Computed properties of IrCoAg (I4mm)

This crystal was built from IrCoCu (I4mm; itself made from Co by substitution) by replacing Cu by Ag.

Method
Structure relaxed by PBE in the program VASP. Relaxed separately: the machine-learned potential PET-OMat-S.

Computing times, on virtual CPUs of a shared server
Method | k-points | One run
PBE (VASP) | 13×13×13 | 2.8 min on 1 CPU
LAK (VASP) | 13×13×13 | 7.8 min on 2 CPUs
PET-OMat-S | n/a | under 1 s on 1 CPU
One run is the wall time to compute the 3-atom cell from scratch, at fixed geometry with those k-points, plus any analysis of its bands, orbitals and charges, which differs between methods.

The plasma energy is the unscreened one, from the bands' slopes on the Fermi surface, which was sampled on a fine grid of its own, and not on the k-mesh. It is not the plasmon's energy, which is shifted by transitions between bands. Among metals that have been measured, Drude fits to optical data mostly come within 10% of such values for simple and noble metals. They are up to about 40% lower for transition metals and their compounds, and lower still for strongly correlated ones. The mean over directions is a root mean square, and can be far from the value in any one direction: here the values in the basal plane and along c differ by a factor of up to 1.8. Spin-orbit coupling can matter with Ir: in tests on metals with 5d elements, it lowered the plasma energy by 5% typically and 17% at most. Bulk IrCoAg was computed with parallel spins. At its relaxed geometry under PBE, the lower of two antiparallel starts ends within 15 meV per magnetic atom, so the true order is left open.

Structure
The crystal is tetragonal (I4mm). Its primitive cell in JSON:
{"lattice_angstrom": [[0.0, -2.7423, 0.0], [-2.7423, 0.0, 0.0], [1.3711, -1.3711, -5.7777]], "species": ["Co", "Ag", "Ir"], "fractional": [[0.6548, 0.3452, 0.6904], [0.3278, 0.6722, 0.3444], [0.0174, 0.9826, 0.9652]]}

Properties
Method | Formation energy (eV/atom) | Spin moment per atom (μB) | Volume per atom (Å³) | Drude plasma energy (mean over directions), in eV
PBE | 0.271 | 0.65 | 14.48 | 4.79
PET-OMat-S | 0.262 | n/a | 14.38 | n/a

It has no band gap in PBE, and the states at the Fermi level are mainly Co d and Ir d. In Quantum ESPRESSO, PBE gives a spin moment per atom of 0.72 μB. LAK in the program VASP disagrees on the spin moment per atom, giving 0.98 μB.

Stability
At 0 K, PET-OMat-S finds no imaginary vibration in a supercell of 48 atoms. In PBE it is unstable against its elements.